Zr2PtNi2 (P4/mbm)

The starting structure is a calculated one from the Open Quantum Materials Database.

We optimised the atoms and lattice with plane-wave r2SCAN in our DFT code, keeping the symmetry. We then ran the hybrid HSE06 (our DFT code) on the result. For comparison we relaxed it with PBEsol (our DFT code) and the machine-learned potential MACE-MPA-0.

Computing times, on virtual CPUs of a shared AMD EPYC server
Method | k-points | One run
r2SCAN (our DFT code) | 5×5×10 | 56 s on 1 CPU
r2SCAN (VASP) | 5×5×10 | not given
PBEsol (our DFT code) | 5×5×10 | 41 s on 1 CPU
r2SCAN (our DFT code, second run) | 5×5×10 | 30 s on 1 CPU
HSE06 (our DFT code) | 5×5×10 | 63 s on 8 CPUs
MACE-MPA-0 | n/a | under 1 s on 1 CPU
PBEsol+DMFT (w2dynamics) | 10×6×6 | not given
One run is the wall time to compute the 10-atom cell from scratch, at fixed geometry with those k-points, plus any analysis of its bands, orbitals and charges, which differs between methods. DMFT's k-points and times are for primitive cells, which can have fewer atoms, and one run covers its bands and all the iterations of its loop.

The properties listed below are for a state with no moment on Ni. HSE06 tends to make a metal's bands too wide and its moments too large, so a GGA is often nearer to measurement. The density of states is a broadened average over interpolated bands, and can be 20% or more from the value at the Fermi level itself.

The crystal is tetragonal (P4/mbm). Its primitive cell in POSCAR format:
Zr2PtNi2
1.0
6.9001 0 0
0 6.9001 0
0 0 3.3048
Ni Zr Pt
4 4 2
Direct
0.3758 0.8758 0.5
0.6242 0.1242 0.5
0.1242 0.3758 0.5
0.8758 0.6242 0.5
0.1776 0.6776 0
0.8224 0.3224 0
0.3224 0.1776 0
0.6776 0.8224 0
0 0 0.5
0.5 0.5 0.5

At 0 K, PBEsol finds no imaginary vibration at the zone centre.

Formation energy (eV/atom): r2SCAN gives −0.734, PBEsol gives −0.728, MACE-MPA-0 gives −0.705
Volume per atom (Å³): r2SCAN gives 15.73, PBEsol gives 15.42, MACE-MPA-0 gives 16.17
Bulk modulus (GPa): PBEsol gives 183, MACE-MPA-0 gives 153
Density of states at E_F (states/eV per atom): r2SCAN gives 0.67, HSE06 gives 0.53, PBEsol gives 0.69
Shear modulus (GPa): PBEsol gives 65, MACE-MPA-0 gives 54
Debye temperature from elasticity (K): PBEsol gives 333, MACE-MPA-0 gives 305

It has no band gap in r2SCAN, and the states at the Fermi level are mainly Zr d and Ni d. It has none in HSE06 either. The force field EAM has no result, as it relaxes the parent to another structure. Dynamical mean-field theory (PBEsol+DMFT in w2dynamics; U = 8.5 eV and J = 0.93 eV on Ni d) describes the paramagnet at 600 K. Such results depend on U and J. The paramagnet is a Fermi liquid. It has a mass enhancement of 1.1 and no large unscreened d moment.